Relaxed structures: Ti2WSi2Ge4

A uniaxial stress strained Ti2WSi2Ge4 along [010]. Positive strain is tensile. Indices refer to the conventional cell of the ordered crystal (C2). The atoms and the rest of the lattice relaxed, so that the only stress is the imposed one.

Ti2WSi2Ge4 (C2), +0.8% uniaxial strain along [010], relaxed in r2SCAN (VASP):
{"group": "C2", "cell": {"a": 4.819, "b": 8.441, "c": 6.618, "beta": 90.17}, "sites": [["Ge", "2a", 0, 0.1676, 0], ["Ge", "2a", 0, 0.8325, 0], ["Ge", "4c", 0.2427, 0.921, 0.3377], ["Si", "4c", 0.2392, 0.0806, 0.67], ["Ti", "4c", 0.2485, 0.7474, 0.6642], ["W", "2a", 0, 0.5021, 0]]}

Ti2WSi2Ge4 (C2), +0.8% uniaxial strain along [010], relaxed in PBEsol (VASP):
{"group": "C2", "cell": {"a": 4.793, "b": 8.388, "c": 6.602, "beta": 90.16}, "sites": [["Ge", "2a", 0, 0.1676, 0], ["Ge", "2a", 0, 0.8324, 0], ["Ge", "4c", 0.2438, 0.9201, 0.3381], ["Si", "4c", 0.2406, 0.0815, 0.6691], ["Ti", "4c", 0.2487, 0.7475, 0.6646], ["W", "2a", 0, 0.5018, 0]]}

Ti2WSi2Ge4 (C2), +1.6% uniaxial strain along [010], relaxed in r2SCAN (VASP):
{"group": "C2", "cell": {"a": 4.812, "b": 8.508, "c": 6.611, "beta": 90.18}, "sites": [["Ge", "2a", 0, 0.1673, 0], ["Ge", "2a", 0, 0.8328, 0], ["Ge", "4c", 0.243, 0.9212, 0.3377], ["Si", "4c", 0.2392, 0.0806, 0.6701], ["Ti", "4c", 0.248, 0.747, 0.6637], ["W", "2a", 0, 0.5025, 0]]}

Ti2WSi2Ge4 (C2), +1.6% uniaxial strain along [010], relaxed in PBEsol (VASP):
{"group": "C2", "cell": {"a": 4.786, "b": 8.454, "c": 6.596, "beta": 90.16}, "sites": [["Ge", "2a", 0, 0.1674, 0], ["Ge", "2a", 0, 0.8326, 0], ["Ge", "4c", 0.244, 0.9202, 0.3382], ["Si", "4c", 0.2407, 0.0816, 0.6692], ["Ti", "4c", 0.2484, 0.7472, 0.6641], ["W", "2a", 0, 0.5021, 0]]}

Ti2WSi2Ge4 (C2), +2.4% uniaxial strain along [010], relaxed in r2SCAN (VASP):
{"group": "C2", "cell": {"a": 4.806, "b": 8.575, "c": 6.605, "beta": 90.19}, "sites": [["Ge", "2a", 0, 0.167, 0], ["Ge", "2a", 0, 0.8331, 0], ["Ge", "4c", 0.2433, 0.9214, 0.3378], ["Si", "4c", 0.2392, 0.0806, 0.6701], ["Ti", "4c", 0.2476, 0.7466, 0.6632], ["W", "2a", 0, 0.5028, 0]]}

Ti2WSi2Ge4 (C2), +2.4% uniaxial strain along [010], relaxed in PBEsol (VASP):
{"group": "C2", "cell": {"a": 4.778, "b": 8.521, "c": 6.59, "beta": 90.17}, "sites": [["Ge", "2a", 0, 0.1671, 0], ["Ge", "2a", 0, 0.8329, 0], ["Ge", "4c", 0.2443, 0.9203, 0.3382], ["Si", "4c", 0.2408, 0.0816, 0.6692], ["Ti", "4c", 0.2481, 0.7468, 0.6636], ["W", "2a", 0, 0.5023, 0]]}

Ti2WSi2Ge4 (C2), +2.4% uniaxial strain along [010], other dimensions held, relaxed in r2SCAN (VASP):
{"group": "C2", "cell": {"a": 4.826, "b": 8.575, "c": 6.625, "beta": 90.17}, "sites": [["Ge", "2a", 0, 0.1672, 0], ["Ge", "2a", 0, 0.8329, 0], ["Ge", "4c", 0.2431, 0.9214, 0.3376], ["Si", "4c", 0.2392, 0.0805, 0.6704], ["Ti", "4c", 0.2478, 0.7467, 0.6633], ["W", "2a", 0, 0.5027, 0]]}

Ti2WSi2Ge4 (C2), +2.4% uniaxial strain along [010], other dimensions held, relaxed in PBEsol (VASP):
{"group": "C2", "cell": {"a": 4.8, "b": 8.521, "c": 6.608, "beta": 90.15}, "sites": [["Ge", "2a", 0, 0.1673, 0], ["Ge", "2a", 0, 0.8328, 0], ["Ge", "4c", 0.2442, 0.9204, 0.3381], ["Si", "4c", 0.2409, 0.0815, 0.6694], ["Ti", "4c", 0.2482, 0.7469, 0.6638], ["W", "2a", 0, 0.5023, 0]]}
